Relaxed structures: TaB2

Films of TaB2 with (100) faces were cut to different thicknesses. Each has the bulk's composition, and bare surfaces. The in-plane lattice was held at the bulk's, and all atoms relaxed.

TaB2 (I41/amd), relaxed in PBEsol:
{"group": "I4_1/amd", "origin": 2, "cell": {"a": 3.178, "c": 10.712}, "sites": [["B", "8e", 0, 0.25, 0.2918], ["Ta", "4a", 0, 0.25, 0.875]]}

TaB2 (I41/amd), relaxed in r2SCAN+rVV10:
{"group": "I4_1/amd", "origin": 2, "cell": {"a": 3.185, "c": 10.712}, "sites": [["B", "8e", 0, 0.25, 0.2919], ["Ta", "4a", 0, 0.25, 0.875]]}

The (100) surface of TaB2 (I41/amd), 4.8 Å film, relaxed in r2SCAN:
18
Lattice="10.7255 0 0 0 3.1909 0 0 0 16.1784" pbc="T T F"
B 1.781 0 6.538
B 3.565 0 6.512
B 4.479 1.595 6.512
B 6.263 1.595 6.538
Ta 8.021 0 6.585
Ta 0.023 1.595 6.585
B 0.897 0 8.089
Ta 5.356 0 8.089
B 9.853 0 8.089
Ta 2.688 1.595 8.089
B 7.147 1.595 8.089
B 8.917 1.595 8.089
B 1.781 0 9.641
Ta 8.021 0 9.593
Ta 0.023 1.595 9.593
B 6.263 1.595 9.641
B 3.565 0 9.666
B 4.479 1.595 9.666

The (100) surface of TaB2 (I41/amd), 4.8 Å film, relaxed in PBEsol:
18
Lattice="10.7124 0 0 0 3.1784 0 0 0 16.1784" pbc="T T F"
B 1.78 0 6.544
B 3.562 0 6.523
B 4.472 1.589 6.523
B 6.254 1.589 6.544
Ta 8.011 0 6.593
Ta 0.024 1.589 6.593
B 0.897 0 8.089
Ta 5.348 0 8.089
B 9.837 0 8.089
Ta 2.686 1.589 8.089
B 7.137 1.589 8.089
B 8.91 1.589 8.089
B 1.78 0 9.634
Ta 8.011 0 9.585
Ta 0.024 1.589 9.585
B 6.254 1.589 9.634
B 3.562 0 9.656
B 4.472 1.589 9.656

The (100) surface of TaB2 (I41/amd), 4.8 Å film, relaxed in r2SCAN+rVV10:
18
Lattice="10.7102 0 0 0 3.1848 0 0 0 16.1784" pbc="T T F"
B 1.779 0 6.536
B 3.56 0 6.512
B 4.472 1.592 6.512
B 6.254 1.592 6.536
Ta 8.012 0 6.585
Ta 0.021 1.592 6.585
B 0.896 0 8.089
Ta 5.348 0 8.089
B 9.838 0 8.089
Ta 2.684 1.592 8.089
B 7.136 1.592 8.089
B 8.905 1.592 8.089
B 1.779 0 9.642
Ta 8.012 0 9.594
Ta 0.021 1.592 9.594
B 6.254 1.592 9.642
B 3.56 0 9.667
B 4.472 1.592 9.667

The (100) surface of TaB2 (I41/amd), 6.4 Å film, relaxed in r2SCAN:
24
Lattice="10.7255 0 0 0 3.1909 0 0 0 17.7676" pbc="T T F"
B 3.572 0 6.438
B 4.472 1.595 6.438
B 1.799 0 6.504
B 6.246 1.595 6.504
Ta 8.011 0 6.608
Ta 0.034 1.595 6.608
B 0.907 0 8.088
Ta 5.343 0 8.058
B 9.84 0 8.079
Ta 2.702 1.595 8.058
B 7.138 1.595 8.088
B 8.93 1.595 8.079
B 1.775 0 9.68
B 3.567 0 9.689
Ta 8.064 0 9.71
B 4.477 1.595 9.689
B 6.269 1.595 9.68
Ta 10.705 1.595 9.71
Ta 5.396 0 11.16
Ta 2.648 1.595 11.16
B 0.883 0 11.264
B 9.835 0 11.33
B 7.161 1.595 11.264
B 8.934 1.595 11.33

The (100) surface of TaB2 (I41/amd), 6.4 Å film, relaxed in PBEsol:
24
Lattice="10.7124 0 0 0 3.1784 0 0 0 17.7676" pbc="T T F"
B 1.796 0 6.517
B 3.569 0 6.456
B 4.465 1.589 6.456
B 6.238 1.589 6.517
Ta 7.998 0 6.617
Ta 0.036 1.589 6.617
B 0.906 0 8.09
Ta 5.335 0 8.064
B 9.826 0 8.078
Ta 2.699 1.589 8.064
B 7.128 1.589 8.09
B 8.92 1.589 8.078
B 1.772 0 9.677
B 3.564 0 9.69
Ta 8.056 0 9.704
B 4.47 1.589 9.69
B 6.262 1.589 9.677
Ta 10.691 1.589 9.704
Ta 5.393 0 11.151
Ta 2.642 1.589 11.151
B 0.882 0 11.251
B 9.821 0 11.312
B 7.152 1.589 11.251
B 8.926 1.589 11.312

The (100) surface of TaB2 (I41/amd), 6.4 Å film, relaxed in r2SCAN+rVV10:
24
Lattice="10.7102 0 0 0 3.1848 0 0 0 17.7676" pbc="T T F"
B 3.567 0 6.437
B 4.466 1.592 6.437
B 1.795 0 6.503
B 6.237 1.592 6.503
Ta 8.002 0 6.609
Ta 0.031 1.592 6.609
B 0.906 0 8.089
Ta 5.335 0 8.059
B 9.826 0 8.082
Ta 2.697 1.592 8.059
B 7.127 1.592 8.089
B 8.917 1.592 8.082
B 1.772 0 9.679
B 3.562 0 9.686
Ta 8.052 0 9.709
B 4.471 1.592 9.686
B 6.261 1.592 9.679
Ta 10.69 1.592 9.709
Ta 5.386 0 11.159
Ta 2.647 1.592 11.159
B 0.882 0 11.265
B 9.821 0 11.33
B 7.15 1.592 11.265
B 8.922 1.592 11.33

The (100) surface of TaB2 (I41/amd), 7.9 Å film, relaxed in r2SCAN:
30
Lattice="10.7255 0 0 0 3.1909 0 0 0 19.3569" pbc="T T F"
B 1.816 0 6.511
B 3.572 0 6.454
B 4.472 1.595 6.454
B 6.228 1.595 6.511
Ta 8.009 0 6.596
Ta 0.035 1.595 6.596
B 9.843 0 8.046
B 8.927 1.595 8.046
B 0.905 0 8.075
Ta 5.35 0 8.088
Ta 2.694 1.595 8.088
B 7.139 1.595 8.075
B 1.781 0 9.678
B 3.565 0 9.678
Ta 8.065 0 9.678
B 4.479 1.595 9.678
B 6.264 1.595 9.678
Ta 10.705 1.595 9.678
B 0.905 0 11.282
Ta 5.35 0 11.268
B 9.843 0 11.311
Ta 2.694 1.595 11.268
B 7.139 1.595 11.282
B 8.927 1.595 11.311
B 1.816 0 12.846
Ta 8.009 0 12.761
Ta 0.035 1.595 12.761
B 6.228 1.595 12.846
B 3.572 0 12.903
B 4.472 1.595 12.903

The (100) surface of TaB2 (I41/amd), 7.9 Å film, relaxed in PBEsol:
30
Lattice="10.7124 0 0 0 3.1784 0 0 0 19.3569" pbc="T T F"
B 1.812 0 6.525
B 3.569 0 6.476
B 4.465 1.589 6.476
B 6.222 1.589 6.525
Ta 7.999 0 6.606
Ta 0.035 1.589 6.606
B 0.905 0 8.082
Ta 5.344 0 8.092
B 9.828 0 8.052
Ta 2.691 1.589 8.092
B 7.13 1.589 8.082
B 8.919 1.589 8.052
B 1.778 0 9.678
B 3.563 0 9.678
Ta 8.057 0 9.678
B 4.472 1.589 9.678
B 6.256 1.589 9.678
Ta 10.69 1.589 9.678
B 0.905 0 11.275
Ta 5.344 0 11.265
B 9.828 0 11.305
Ta 2.691 1.589 11.265
B 7.13 1.589 11.275
B 8.919 1.589 11.305
B 1.812 0 12.832
Ta 7.999 0 12.751
Ta 0.035 1.589 12.751
B 6.222 1.589 12.832
B 3.569 0 12.881
B 4.465 1.589 12.881

The (100) surface of TaB2 (I41/amd), 7.9 Å film, relaxed in r2SCAN+rVV10:
30
Lattice="10.7102 0 0 0 3.1848 0 0 0 19.3569" pbc="T T F"
B 1.813 0 6.51
B 3.567 0 6.455
B 4.466 1.592 6.455
B 6.22 1.592 6.51
Ta 8 0 6.597
Ta 0.033 1.592 6.597
B 0.904 0 8.077
Ta 5.343 0 8.091
B 9.828 0 8.05
Ta 2.69 1.592 8.091
B 7.128 1.592 8.077
B 8.915 1.592 8.05
B 1.778 0 9.678
B 3.56 0 9.678
Ta 8.053 0 9.678
B 4.472 1.592 9.678
B 6.255 1.592 9.678
Ta 10.689 1.592 9.678
B 0.904 0 11.28
Ta 5.343 0 11.266
B 9.828 0 11.307
Ta 2.69 1.592 11.266
B 7.128 1.592 11.28
B 8.915 1.592 11.307
B 1.813 0 12.847
Ta 8 0 12.759
Ta 0.033 1.592 12.759
B 6.22 1.592 12.847
B 3.567 0 12.902
B 4.466 1.592 12.902

The (100) surface of TaB2 (I41/amd), 9.5 Å film, relaxed in r2SCAN:
36
Lattice="10.7255 0 0 0 3.1909 0 0 0 20.9461" pbc="T T F"
B 3.57 0 6.444
B 4.474 1.595 6.444
B 1.814 0 6.507
B 6.23 1.595 6.507
Ta 8.013 0 6.605
Ta 0.031 1.595 6.605
B 9.837 0 8.049
B 8.933 1.595 8.049
B 0.9 0 8.078
Ta 5.357 0 8.067
Ta 2.687 1.595 8.067
B 7.144 1.595 8.078
B 1.79 0 9.675
B 3.568 0 9.656
Ta 8.059 0 9.686
B 4.477 1.595 9.656
B 6.254 1.595 9.675
Ta 10.711 1.595 9.686
B 0.892 0 11.271
Ta 5.348 0 11.26
B 9.839 0 11.29
Ta 2.696 1.595 11.26
B 7.152 1.595 11.271
B 8.93 1.595 11.29
B 1.781 0 12.868
B 3.57 0 12.897
Ta 8.05 0 12.879
B 4.474 1.595 12.897
B 6.263 1.595 12.868
Ta 10.72 1.595 12.879
Ta 5.394 0 14.341
Ta 2.65 1.595 14.341
B 0.868 0 14.439
B 7.177 1.595 14.439
B 9.837 0 14.502
B 8.933 1.595 14.502

The (100) surface of TaB2 (I41/amd), 9.5 Å film, relaxed in PBEsol:
36
Lattice="10.7124 0 0 0 3.1784 0 0 0 20.9461" pbc="T T F"
B 1.81 0 6.524
B 3.568 0 6.466
B 4.467 1.589 6.466
B 6.224 1.589 6.524
Ta 8.002 0 6.62
Ta 0.032 1.589 6.62
B 0.901 0 8.087
Ta 5.35 0 8.075
B 9.825 0 8.058
Ta 2.685 1.589 8.075
B 7.134 1.589 8.087
B 8.922 1.589 8.058
B 1.787 0 9.679
B 3.565 0 9.66
Ta 8.048 0 9.689
B 4.47 1.589 9.66
B 6.247 1.589 9.679
Ta 10.698 1.589 9.689
B 0.891 0 11.267
Ta 5.342 0 11.257
B 9.826 0 11.286
Ta 2.692 1.589 11.257
B 7.143 1.589 11.267
B 8.921 1.589 11.286
B 1.778 0 12.859
B 3.566 0 12.888
Ta 8.041 0 12.871
B 4.469 1.589 12.888
B 6.257 1.589 12.859
Ta 10.706 1.589 12.871
Ta 5.389 0 14.326
Ta 2.646 1.589 14.326
B 0.868 0 14.422
B 7.166 1.589 14.422
B 9.823 0 14.48
B 8.924 1.589 14.48

The (100) surface of TaB2 (I41/amd), 9.5 Å film, relaxed in r2SCAN+rVV10:
36
Lattice="10.7102 0 0 0 3.1848 0 0 0 20.9461" pbc="T T F"
B 3.565 0 6.446
B 4.467 1.592 6.446
B 1.81 0 6.508
B 6.222 1.592 6.508
Ta 8.004 0 6.609
Ta 0.029 1.592 6.609
B 0.899 0 8.081
Ta 5.349 0 8.071
B 9.823 0 8.055
Ta 2.683 1.592 8.071
B 7.133 1.592 8.081
B 8.92 1.592 8.055
B 1.787 0 9.676
B 3.562 0 9.657
Ta 8.047 0 9.688
B 4.47 1.592 9.657
B 6.246 1.592 9.676
Ta 10.696 1.592 9.688
B 0.891 0 11.27
Ta 5.341 0 11.258
B 9.825 0 11.289
Ta 2.692 1.592 11.258
B 7.142 1.592 11.27
B 8.918 1.592 11.289
B 1.778 0 12.865
B 3.565 0 12.891
Ta 8.038 0 12.875
B 4.468 1.592 12.891
B 6.254 1.592 12.865
Ta 10.705 1.592 12.875
Ta 5.384 0 14.337
Ta 2.649 1.592 14.337
B 0.867 0 14.438
B 7.165 1.592 14.438
B 9.822 0 14.5
B 8.92 1.592 14.5
